Crystal record: Tl3Ag (Fm-3m)

Tl3Ag was built from Tl (Im-3m) by replacing 25% of the Tl by Ag in an ordered pattern.

VASP relaxed the cell in PBEsol, with PBE PAW potentials (Ag, Tl_d), a 450 eV cutoff, Gaussian smearing of 0.1 eV. A copy was also relaxed with the machine-learned potential MACE-MPA-0.

Computing times, on virtual CPUs of a shared server
Method | k-points | Work | Runs | Total CPU time
PBEsol (VASP) | 8×8×8 | 5 cells of 4 atoms, relaxed, some with phonons and elastic constants | 67 | 61 min
MACE-MPA-0 | n/a | 5 cells of 4 atoms, relaxed, some with phonons and elastic constants | 57 | 1.8 min
This crystal was computed as one of a series. A total includes any relaxation, mostly from another method's geometry, and further runs for band edges, spin states, other properties or references, whose cells and meshes can differ.

A machine-learned potential finds that this structure, once disturbed, distorts and gains at least 38 meV per atom. PBEsol: This metal's shear constants change too much with the k-mesh or smearing to give. The density of states is a broadened average over interpolated bands, and can be 20% or more from the value at the Fermi level itself.

The crystal is cubic (Fm-3m). Its primitive cell in POSCAR format:
Tl3Ag
1.0
3.7035 -3.7035 0
0 3.7035 -3.7035
3.7035 0 3.7035
Ag Tl
1 3
Direct
0 0 0
0.25 0.75 0.25
0.5 0.5 0.5
0.75 0.25 0.75

Method | Formation energy (eV/atom) | Volume per atom (Å³) | Bulk modulus (GPa) | Density of states within 0.4 eV of E_F (states/eV per atom)
PBEsol | 0.143 | 25.40 | n/a | 0.43
MACE-MPA-0 | 0.108 | 27.77 | 30 | n/a

It has no band gap in PBEsol.

At 0 K, MACE-MPA-0 finds a vibration that is very soft or unstable. In PBEsol it is unstable against its elements.